Relaxed structures: Ta2NiS5

Biaxial strain was applied to Ta2NiS5 in the (010) plane. Positive strain is tensile. Indices refer to the conventional cell of the ordered crystal (Cmcm). The atoms and the rest of the lattice relaxed, so that the only stress is the imposed one.

Ta2NiS5 (Cmcm), -0.5% biaxial strain in the (010) plane, relaxed in PBE+D3(BJ):
{"group": "Cmcm", "cell": {"a": 3.348, "b": 12.029, "c": 14.939}, "sites": [["Ni", "4c", 0, 0.3033, 0.25], ["S", "4c", 0, 0.3207, 0.75], ["S", "8f", 0, 0.1435, 0.0505], ["S", "8f", 0, 0.4209, 0.1366], ["Ta", "8f", 0, 0.2204, 0.6063]]}

Ta2NiS5 (Cmcm), +0.5% biaxial strain in the (010) plane, relaxed in PBE+D3(BJ):
{"group": "Cmcm", "cell": {"a": 3.382, "b": 11.952, "c": 15.089}, "sites": [["Ni", "4c", 0, 0.3014, 0.25], ["S", "4c", 0, 0.322, 0.75], ["S", "8f", 0, 0.1436, 0.0491], ["S", "8f", 0, 0.4191, 0.137], ["Ta", "8f", 0, 0.222, 0.607]]}

Ta2NiS5 (Cmcm), +1% biaxial strain in the (010) plane, relaxed in PBE+D3(BJ):
{"group": "Cmcm", "cell": {"a": 3.398, "b": 11.908, "c": 15.164}, "sites": [["Ni", "4c", 0, 0.3004, 0.25], ["S", "4c", 0, 0.3229, 0.75], ["S", "8f", 0, 0.1437, 0.0484], ["S", "8f", 0, 0.4182, 0.1372], ["Ta", "8f", 0, 0.2229, 0.6076]]}

Ta2NiS5 (Cmcm), +1% biaxial strain in the (010) plane, other dimensions held, relaxed in PBE+D3(BJ):
{"group": "Cmcm", "cell": {"a": 3.398, "b": 11.99, "c": 15.164}, "sites": [["Ni", "4c", 0, 0.3007, 0.25], ["S", "4c", 0, 0.3218, 0.75], ["S", "8f", 0, 0.1446, 0.0487], ["S", "8f", 0, 0.4177, 0.137], ["Ta", "8f", 0, 0.2226, 0.6075]]}
